Relaxed structures: Cr2MnZnF8

Films of Cr2MnZnF8 with (100) faces were cut to different thicknesses. Each has the bulk's composition, and bare surfaces. Indices refer to the conventional cell of the ordered crystal (C2/m). The in-plane lattice was held at the bulk's, and all atoms relaxed.

The (100) surface of Cr2MnZnF8 (C2/m), 3.4 Å film, spin-polarized, not the ground state, relaxed in r2SCAN:
12
Lattice="6.7175 0 0 0 6.6007 0 0 0 15.8715" pbc="T T F"
F 0.325 0 6.777
F 3.685 0 6.752
Cr 2.033 0 7.936
Cr 5.349 0 7.935
F 2.183 1.951 7.936
F 5.199 1.951 7.935
Zn 0.332 3.3 7.936
Mn 3.691 3.3 7.936
F 2.183 4.65 7.936
F 5.199 4.65 7.935
F 0.339 0 9.094
F 3.697 0 9.119

The (100) surface of Cr2MnZnF8 (C2/m), 3.4 Å film, spin-polarized, not the ground state, relaxed in PBEsol:
12
Lattice="6.7248 0 0 0 6.5745 0 0 0 15.8715" pbc="T T F"
F 0.332 0 6.79
F 3.696 0 6.766
Cr 2.037 0 7.936
Cr 5.353 0 7.936
F 2.202 1.94 7.936
F 5.187 1.94 7.936
Zn 0.332 3.287 7.936
Mn 3.695 3.287 7.936
F 2.202 4.635 7.936
F 5.187 4.635 7.936
F 0.333 0 9.081
F 3.694 0 9.105

The (100) surface of Cr2MnZnF8 (C2/m), 6.8 Å film, spin-polarized, not the ground state, relaxed in r2SCAN:
24
Lattice="6.7175 0 0 0 6.6007 0 0 0 19.2776" pbc="T T F"
F 0.227 0 6.854
F 3.993 0 6.953
Cr 2.092 0 7.237
F 2.091 2.023 7.373
F 2.091 4.578 7.373
F 5.59 2.117 7.599
F 5.59 4.484 7.599
Mn 3.877 3.3 7.713
Zn 0.467 3.3 7.842
Cr 5.517 0 8.225
F 0.296 0 9.531
F 4.109 0 9.603
F 0.7 3.3 9.747
F 3.605 3.3 9.675
Cr 2.197 3.3 11.053
Zn 0.529 0 11.436
Mn 3.836 0 11.565
F 2.124 1.183 11.679
F 2.124 5.417 11.679
F 5.623 1.277 11.905
F 5.623 5.323 11.905
Cr 5.621 3.3 12.041
F 3.721 3.3 12.324
F 0.769 3.3 12.424

The (100) surface of Cr2MnZnF8 (C2/m), 6.8 Å film, spin-polarized, not the ground state, relaxed in PBEsol:
24
Lattice="6.7248 0 0 0 6.5745 0 0 0 19.2776" pbc="T T F"
F 0.231 0 6.738
F 4.005 0 6.807
Cr 2.112 0 7.192
F 2.126 2.003 7.448
F 2.126 4.571 7.448
F 5.534 2.06 7.851
Mn 3.817 3.287 7.896
F 5.534 4.514 7.851
Cr 5.529 0 8.034
Zn 0.481 3.287 7.999
F 0.268 0 9.349
F 4.155 0 9.409
F 0.729 3.287 9.929
F 3.566 3.287 9.869
Cr 2.193 3.287 11.243
Zn 0.516 0 11.278
Mn 3.904 0 11.381
F 2.188 1.227 11.426
F 2.188 5.347 11.426
F 5.596 1.284 11.829
F 5.596 5.29 11.829
Cr 5.61 3.287 12.086
F 0.765 3.287 12.539
F 3.717 3.287 12.47

The (100) surface of Cr2MnZnF8 (C2/m), 10.2 Å film, spin-polarized, not the ground state, relaxed in r2SCAN:
36
Lattice="6.7175 0 0 0 6.6007 0 0 0 22.6838" pbc="T T F"
F 0.689 0 6.838
F 3.662 0 6.771
Cr 5.54 0 7.324
F 5.538 2.029 7.548
F 5.538 4.572 7.548
F 2.079 2.112 7.734
F 2.079 4.489 7.734
Zn 0.465 3.3 7.934
Mn 3.792 3.3 7.903
Cr 2.215 0 8.093
F 3.791 0 9.315
F 0.757 0 9.424
F 0.359 3.3 9.884
F 3.737 3.3 9.937
Zn 0.664 0 11.342
Mn 4.023 0 11.342
F 5.732 1.328 11.288
Cr 5.72 3.3 11.326
F 5.732 5.273 11.288
F 2.314 1.328 11.395
Cr 2.325 3.3 11.358
F 2.314 5.273 11.395
F 4.308 3.3 12.747
F 0.969 3.3 12.799
F 0.571 0 13.259
F 4.255 0 13.369
Cr 5.83 0 14.591
Zn 0.863 3.3 14.75
Mn 4.254 3.3 14.78
F 5.967 2.112 14.95
F 5.967 4.489 14.95
F 2.508 2.029 15.136
F 2.508 4.572 15.136
Cr 2.505 0 15.36
F 0.639 0 15.846
F 4.383 0 15.913

The (100) surface of Cr2MnZnF8 (C2/m), 10.2 Å film, spin-polarized, not the ground state, relaxed in PBEsol:
36
Lattice="6.7248 0 0 0 6.5745 0 0 0 22.6838" pbc="T T F"
F 3.636 0 6.766
F 0.677 0 6.854
Cr 5.516 0 7.274
F 5.501 1.999 7.518
F 5.501 4.576 7.518
F 2.155 2.048 7.834
F 2.155 4.526 7.834
Zn 0.484 3.287 7.93
Mn 3.845 3.287 7.965
Cr 2.202 0 8.065
F 3.712 0 9.32
F 0.803 0 9.412
F 0.382 3.287 9.9
F 3.735 3.287 9.986
F 5.73 1.319 11.248
F 5.73 5.255 11.248
Zn 0.665 0 11.342
Mn 4.027 0 11.342
Cr 5.735 3.287 11.301
F 2.324 1.319 11.436
Cr 2.319 3.287 11.383
F 2.324 5.255 11.436
F 4.319 3.287 12.698
F 0.947 3.287 12.783
F 0.526 0 13.271
F 4.342 0 13.364
Cr 5.852 0 14.619
Mn 4.209 3.287 14.719
F 5.899 2.048 14.85
Zn 0.845 3.287 14.753
F 5.899 4.526 14.85
F 2.553 1.999 15.166
F 2.553 4.576 15.166
Cr 2.538 0 15.41
F 0.652 0 15.829
F 4.418 0 15.918
